Computed properties of MgIn2SnN4 (I-42m)

MgIn2SnN4 was built from MgIn2GeN4 (I-42m) by replacing Ge by Sn.

Method
Structure relaxed by r2SCAN in the program VASP. Relaxed separately: the hybrid HSE06 (VASP) and PBEsol (VASP).

Computing times, on virtual CPUs of a shared Intel Xeon server
Method | k-points | One run
r2SCAN (VASP) | 7×7×7 | not given
PBEsol (VASP) | 7×7×7 | not given
r2SCAN+D3(BJ) (GPAW) | 7×7×7 | 6.3 min on 6 CPUs
M06-SX (VASP) | 3×3×3 | not given
HSE06 (VASP) | 3×3×3 | not given
RPA@r2SCAN (VASP) | n/a | not given
One run is the wall time to compute the 8-atom cell from scratch, at fixed geometry with those k-points, plus any analysis of its bands, orbitals and charges, which differs between methods. Semilocal runs correct the energies, forces and stresses of M06-SX (VASP) and HSE06 (VASP) for a coarse k-mesh, and a single run's time leaves them out. The RPA's time for a cell covers about twenty starts of its program, on the primitive cell and several k-meshes, which count as one run.

The HSE06 k-mesh is coarse, which can put its gap about 0.05 eV off.

Structure
{"space_group": "I-42m (No. 121)", "abc_angstrom": [4.921, 4.921, 9.771], "angles": [90, 90, 90], "sites": [["N", "8i", 0.2519, 0.2519, 0.1186], ["Mg", "2a", 0, 0, 0], ["Sn", "2b", 0, 0, 0.5], ["In", "4d", 0, 0.5, 0.25]]}

Mg has 4 N at 2.10 Å; In has 4 N at 2.16 Å; Sn has 4 N at 2.08 Å.

Properties
Property | r2SCAN | HSE06 | PBEsol
Band gap (eV) | 0.68 | 1.36 | 0.30
Formation energy (eV/atom) | −0.317 | −0.172 | −0.240
Volume per atom (Å³) | 14.79 | 14.67 | 14.72
Bulk modulus (GPa) | 137 | n/a | 131
Harmonic-mean electron mass (m_e) | 0.088 | 0.127 | 0.047
Harmonic-mean hole mass (m_e) | 0.23 | 0.33 | 0.13

In r2SCAN the gap is direct; the valence edge is mainly N p; the conduction edge is mainly N s and In s. Local-orbital BLYP in the program SIESTA disagrees on the volume per atom, giving 16.08 Å³.

Stability
At 0 K, PBEsol finds no imaginary vibration at the zone centre. The RPA's numerical error is about 5 meV per atom in a crystal with a clear gap and 15 in one without, or at times three times that, so it doesn't resolve smaller differences. In RPA@r2SCAN (VASP), at the r2SCAN geometry, this crystal's formation energy from the elements is −0.245 eV/atom.